Relaxed structures: CaCN2

Films of CaCN2 with (11-20) faces were cut to different thicknesses. Each has the bulk's composition, and bare surfaces. The in-plane lattice was held at the bulk's, and all atoms relaxed.

The (11-20) surface of CaCN2 (R-3m), 3.7 Å film, relaxed in PBE (Quantum ESPRESSO):
8
Lattice="5.3981 0.0027 0 -2.5592 5.9031 0 0 0 14.8609" pbc="T T F"
C 2.699 0.001 6.467
N 3.679 0.751 6.483
N -0.84 5.155 6.483
Ca -1.28 2.952 6.985
Ca 0 0 7.876
N 0.44 2.203 8.378
C 1.419 2.953 8.394
N 2.399 3.703 8.378

The (11-20) surface of CaCN2 (R-3m), 5.6 Å film, relaxed in PBE (Quantum ESPRESSO):
12
Lattice="5.3981 0.0027 0 -2.5592 5.9031 0 0 0 16.7218" pbc="T T F"
C 2.699 0.001 6.568
N 3.727 0.691 6.58
Ca -1.28 2.952 6.641
N -0.888 5.215 6.58
Ca 0 0 8.361
N 0.299 2.44 8.361
C 1.419 2.953 8.361
N 2.54 3.466 8.361
N 3.727 0.691 10.142
Ca -1.28 2.952 10.081
N -0.888 5.215 10.142
C 2.699 0.001 10.153

The (11-20) surface of CaCN2 (R-3m), 7.4 Å film, relaxed in PBE (Quantum ESPRESSO):
16
Lattice="5.3981 0.0027 0 -2.5592 5.9031 0 0 0 18.5827" pbc="T T F"
C 2.699 0.001 6.54
N 3.727 0.689 6.553
N -0.888 5.217 6.553
Ca -1.28 2.952 6.746
Ca 0 0 8.196
N 0.298 2.436 8.411
C 1.419 2.953 8.411
N 2.541 3.47 8.411
C 2.699 0.001 10.172
N 3.82 0.519 10.172
N -0.981 5.387 10.172
Ca -1.28 2.952 10.387
Ca 0 0 11.837
N 0.392 2.265 12.03
C 1.419 2.953 12.043
N 2.447 3.641 12.03

The (11-20) surface of CaCN2 (R-3m), 9.3 Å film, relaxed in PBE (Quantum ESPRESSO):
20
Lattice="5.3981 0.0027 0 -2.5592 5.9031 0 0 0 20.4436" pbc="T T F"
C 2.699 0.001 6.568
N 3.729 0.687 6.58
N -0.89 5.219 6.58
Ca -1.28 2.952 6.682
Ca 0 0 8.283
N 0.294 2.449 8.371
C 1.419 2.953 8.371
N 2.545 3.457 8.371
C 2.699 0.001 10.222
N 3.834 0.498 10.222
Ca -1.28 2.952 10.222
N -0.995 5.408 10.222
N 0.294 2.449 12.073
C 1.419 2.953 12.073
N 2.545 3.457 12.073
Ca 0 0 12.16
Ca -1.28 2.952 13.761
C 2.699 0.001 13.876
N 3.729 0.687 13.863
N -0.89 5.219 13.863
